Monoclinic Au3Ag2CuIn2 from first principles

The starting structure is that of Ag3In (P-6m2), with 1/2 of the Ag replaced by Au and 1/6 of the Ag replaced by Cu in one ordered arrangement.

Method
We optimised the atoms and lattice with plane-wave PBEsol, keeping the symmetry. For comparison we relaxed it with r2SCAN.

Computing times, on virtual CPUs of a shared AMD EPYC server
Method | k-points | One run
PBEsol | 12×7×12 | 3 min on 2 CPUs
r2SCAN | 12×7×12 | 2.1 min on 2 CPUs
HSE06 | 11×7×11 | 3.6 min on 16 CPUs
One run is the wall time to compute the 8-atom cell from scratch, at fixed geometry with those k-points, plus any analysis of its bands, orbitals and charges, which differs between methods.

PBEsol: This metal's shear constants change too much with the k-mesh or smearing to give. The density of states is a broadened average over interpolated bands, and can be 20% or more from the value at the Fermi level itself.

Properties
Property | Method and value
Formation energy (eV/atom) | PBEsol gives 0.035, r2SCAN gives 0.030
Volume per atom (Å³) | PBEsol gives 17.60, r2SCAN gives 18.24
Bulk modulus (GPa) | PBEsol gives 110, r2SCAN gives 84
Density of states at E_F (states/eV per atom) | PBEsol gives 0.28, r2SCAN gives 0.28
Highest phonon at Γ (cm⁻¹) | PBEsol gives 192, r2SCAN gives 179

It has no band gap in PBEsol. It has none in HSE06 either. The machine-learned potential SevenNet-l3i5 has no result, as it relaxes the parent to another structure.

Stability
At 0 K, PBEsol finds no imaginary vibration at the zone centre. In PBEsol it is unstable against its elements.

Structure
The crystal is monoclinic (Cm). Its primitive cell in extended XYZ format, in Å:
8
Lattice="0 3.0123 0 -1.4145 0 4.9812 9.3979 -1.5062 -0.0547" pbc="T T T"
Cu 1.3 0 4.003
Ag 6.252 1.506 2.637
Ag 6.939 0 0.146
In 7.97 1.506 4.921
In -0.573 1.506 2.567
Au 4.337 0 1.201
Au 1.959 1.506 1.357
Au 3.514 1.506 3.705